Relaxed structures: Pb3P2Se6

A uniaxial stress strained Pb3P2Se6 along [1-100]. Positive strain is tensile. Indices refer to the conventional cell of the ordered crystal (P-3). The atoms and the rest of the lattice relaxed, so that the only stress is the imposed one.

Pb3P2Se6 (P-3), relaxed in HSE06 (VASP):
{"group": "P-3", "cell": {"a": 7.363, "c": 6.761}, "sites": [["P", "2d", "1/3", "2/3", 0.1165], ["Pb", "1a", 0, 0, 0], ["Pb", "2d", "1/3", "2/3", 0.6498], ["Se", "6g", 0.0989, 0.7292, 0.2746]]}

Pb3P2Se6 (P-3), -2% uniaxial strain along [1-100], relaxed in HSE06 (VASP):
{"group": "P-1", "cell": {"a": 6.789, "b": 7.271, "c": 7.277, "alpha": 61.57, "beta": 89.49, "gamma": 89.36}, "sites": [["P", "2i", 0.1171, 0.334, 0.3328], ["Pb", "1a", 0, 0, 0], ["Pb", "2i", 0.35, 0.6649, 0.6697], ["Se", "2i", 0.2726, 0.6322, 0.2711], ["Se", "2i", 0.2759, 0.1049, 0.6271], ["Se", "2i", 0.2773, 0.2687, 0.0961]]}

Pb3P2Se6 (P-3), -2% uniaxial strain along [1-100], relaxed in PBEsol (VASP):
{"group": "P-1", "cell": {"a": 6.678, "b": 7.191, "c": 7.206, "alpha": 61.64, "beta": 89.27, "gamma": 89.2}, "sites": [["P", "2i", 0.1146, 0.333, 0.3338], ["Pb", "1a", 0, 0, 0], ["Pb", "2i", 0.3494, 0.6641, 0.6711], ["Se", "2i", 0.2756, 0.6366, 0.2693], ["Se", "2i", 0.2812, 0.1032, 0.632], ["Se", "2i", 0.2824, 0.2651, 0.0946]]}

Pb3P2Se6 (P-3), -2% uniaxial strain along [1-100], relaxed in r2SCAN (VASP):
{"group": "P-1", "cell": {"a": 6.784, "b": 7.276, "c": 7.283, "alpha": 61.59, "beta": 89.49, "gamma": 89.34}, "sites": [["P", "2i", 0.1181, 0.334, 0.3323], ["Pb", "1a", 0, 0, 0], ["Pb", "2i", 0.343, 0.6649, 0.6698], ["Se", "2i", 0.273, 0.634, 0.2705], ["Se", "2i", 0.276, 0.1037, 0.6287], ["Se", "2i", 0.2781, 0.2681, 0.0948]]}

Pb3P2Se6 (P-3), -1% uniaxial strain along [1-100], relaxed in HSE06 (VASP):
{"group": "P-1", "cell": {"a": 6.776, "b": 7.318, "c": 7.319, "alpha": 60.77, "beta": 89.76, "gamma": 89.69}, "sites": [["P", "2i", 0.1169, 0.3337, 0.333], ["Pb", "1a", 0, 0, 0], ["Pb", "2i", 0.3502, 0.6658, 0.6681], ["Se", "2i", 0.2737, 0.6313, 0.2708], ["Se", "2i", 0.2753, 0.102, 0.6288], ["Se", "2i", 0.276, 0.2697, 0.0975]]}

Pb3P2Se6 (P-3), -1% uniaxial strain along [1-100], relaxed in PBEsol (VASP):
{"group": "P-1", "cell": {"a": 6.667, "b": 7.24, "c": 7.243, "alpha": 60.82, "beta": 89.65, "gamma": 89.59}, "sites": [["P", "2i", 0.1142, 0.3332, 0.3336], ["Pb", "1a", 0, 0, 0], ["Pb", "2i", 0.3497, 0.6654, 0.6689], ["Se", "2i", 0.2772, 0.6358, 0.2686], ["Se", "2i", 0.2801, 0.1001, 0.6336], ["Se", "2i", 0.2805, 0.2667, 0.0956]]}

Pb3P2Se6 (P-3), -1% uniaxial strain along [1-100], relaxed in r2SCAN (VASP):
{"group": "P-1", "cell": {"a": 6.77, "b": 7.323, "c": 7.325, "alpha": 60.8, "beta": 89.74, "gamma": 89.66}, "sites": [["P", "2i", 0.1178, 0.3337, 0.3329], ["Pb", "1a", 0, 0, 0], ["Pb", "2i", 0.3429, 0.6657, 0.6683], ["Se", "2i", 0.2739, 0.633, 0.2705], ["Se", "2i", 0.2756, 0.1007, 0.6304], ["Se", "2i", 0.2763, 0.2693, 0.0961]]}

Pb3P2Se6 (P-3), +1% uniaxial strain along [1-100], relaxed in HSE06 (VASP):
{"group": "P-1", "cell": {"a": 6.749, "b": 7.319, "c": 7.407, "alpha": 60.4, "beta": 89.67, "gamma": 89.93}, "sites": [["P", "2i", 0.1163, 0.3334, 0.3337], ["Pb", "1a", 0, 0, 0], ["Pb", "2i", 0.3502, 0.6652, 0.6672], ["Se", "2i", 0.2736, 0.632, 0.2723], ["Se", "2i", 0.2736, 0.1004, 0.6281], ["Se", "2i", 0.2755, 0.2705, 0.1001]]}

Pb3P2Se6 (P-3), +1% uniaxial strain along [1-100], relaxed in PBEsol (VASP):
{"group": "P-1", "cell": {"a": 6.645, "b": 7.237, "c": 7.327, "alpha": 60.41, "beta": 89.6, "gamma": 89.93}, "sites": [["P", "2i", 0.1136, 0.3333, 0.3334], ["Pb", "1a", 0, 0, 0], ["Pb", "2i", 0.3499, 0.6646, 0.6676], ["Se", "2i", 0.2772, 0.0982, 0.6327], ["Se", "2i", 0.2777, 0.6369, 0.2696], ["Se", "2i", 0.2804, 0.2675, 0.0979]]}

Pb3P2Se6 (P-3), +1% uniaxial strain along [1-100], relaxed in r2SCAN (VASP):
{"group": "P-1", "cell": {"a": 6.745, "b": 7.323, "c": 7.412, "alpha": 60.4, "beta": 89.67, "gamma": 89.91}, "sites": [["P", "2i", 0.1174, 0.3337, 0.3333], ["Pb", "1a", 0, 0, 0], ["Pb", "2i", 0.3429, 0.6651, 0.6673], ["Se", "2i", 0.2737, 0.0991, 0.6297], ["Se", "2i", 0.2743, 0.6338, 0.2717], ["Se", "2i", 0.2759, 0.2702, 0.0986]]}

Pb3P2Se6 (P-3), +2% uniaxial strain along [1-100], relaxed in HSE06 (VASP):
{"group": "P-1", "cell": {"a": 6.734, "b": 7.276, "c": 7.45, "alpha": 60.81, "beta": 89.36, "gamma": 89.85}, "sites": [["P", "2i", 0.116, 0.3336, 0.3338], ["Pb", "1a", 0, 0, 0], ["Pb", "2i", 0.3498, 0.6636, 0.6677], ["Se", "2i", 0.2723, 0.1017, 0.6258], ["Se", "2i", 0.2727, 0.6336, 0.2739], ["Se", "2i", 0.2766, 0.2704, 0.1011]]}

Pb3P2Se6 (P-3), +2% uniaxial strain along [1-100], relaxed in PBEsol (VASP):
{"group": "P-1", "cell": {"a": 6.637, "b": 7.181, "c": 7.366, "alpha": 60.88, "beta": 89.1, "gamma": 89.82}, "sites": [["P", "2i", 0.1135, 0.3322, 0.3344], ["Pb", "1a", 0, 0, 0], ["Pb", "2i", 0.35, 0.6618, 0.669], ["Se", "2i", 0.2755, 0.6386, 0.2716], ["Se", "2i", 0.2766, 0.0994, 0.6306], ["Se", "2i", 0.2825, 0.2661, 0.0996]]}

Pb3P2Se6 (P-3), +2% uniaxial strain along [1-100], relaxed in r2SCAN (VASP):
{"group": "P-1", "cell": {"a": 6.735, "b": 7.277, "c": 7.454, "alpha": 60.82, "beta": 89.33, "gamma": 89.82}, "sites": [["P", "2i", 0.1172, 0.334, 0.3334], ["Pb", "1a", 0, 0, 0], ["Pb", "2i", 0.343, 0.6636, 0.6677], ["Se", "2i", 0.2726, 0.1006, 0.6275], ["Se", "2i", 0.2735, 0.6357, 0.273], ["Se", "2i", 0.277, 0.2699, 0.0997]]}

Pb3P2Se6 (P-3), +2% uniaxial strain along [1-100], other dimensions held, relaxed in HSE06 (VASP):
{"group": "P-1", "cell": {"a": 6.758, "b": 7.363, "c": 7.474, "alpha": 119.51, "beta": 90.0, "gamma": 90.0}, "sites": [["P", "2i", 0.1154, 0.3327, 0.6668], ["Pb", "1a", 0, 0, 0], ["Pb", "2i", 0.351, 0.6673, 0.333], ["Se", "2i", 0.2716, 0.2737, 0.374], ["Se", "2i", 0.2724, 0.0946, 0.7249], ["Se", "2i", 0.273, 0.6263, 0.9001]]}

Pb3P2Se6 (P-3), +2% uniaxial strain along [1-100], other dimensions held, relaxed in PBEsol (VASP):
{"group": "P-1", "cell": {"a": 6.656, "b": 7.284, "c": 7.394, "alpha": 119.51, "beta": 90.0, "gamma": 90.0}, "sites": [["P", "2i", 0.1123, 0.3326, 0.667], ["Pb", "1a", 0, 0, 0], ["Pb", "2i", 0.3519, 0.6673, 0.3326], ["Se", "2i", 0.275, 0.2712, 0.3692], ["Se", "2i", 0.2763, 0.092, 0.7272], ["Se", "2i", 0.2767, 0.631, 0.9029]]}

Pb3P2Se6 (P-3), +2% uniaxial strain along [1-100], other dimensions held, relaxed in r2SCAN (VASP):
{"group": "P-1", "cell": {"a": 6.757, "b": 7.368, "c": 7.479, "alpha": 119.51, "beta": 90.0, "gamma": 90.0}, "sites": [["P", "2i", 0.1166, 0.3327, 0.667], ["Pb", "1a", 0, 0, 0], ["Pb", "2i", 0.344, 0.6672, 0.3327], ["Se", "2i", 0.2717, 0.2731, 0.3722], ["Se", "2i", 0.2731, 0.0933, 0.7256], ["Se", "2i", 0.2735, 0.6282, 0.9015]]}
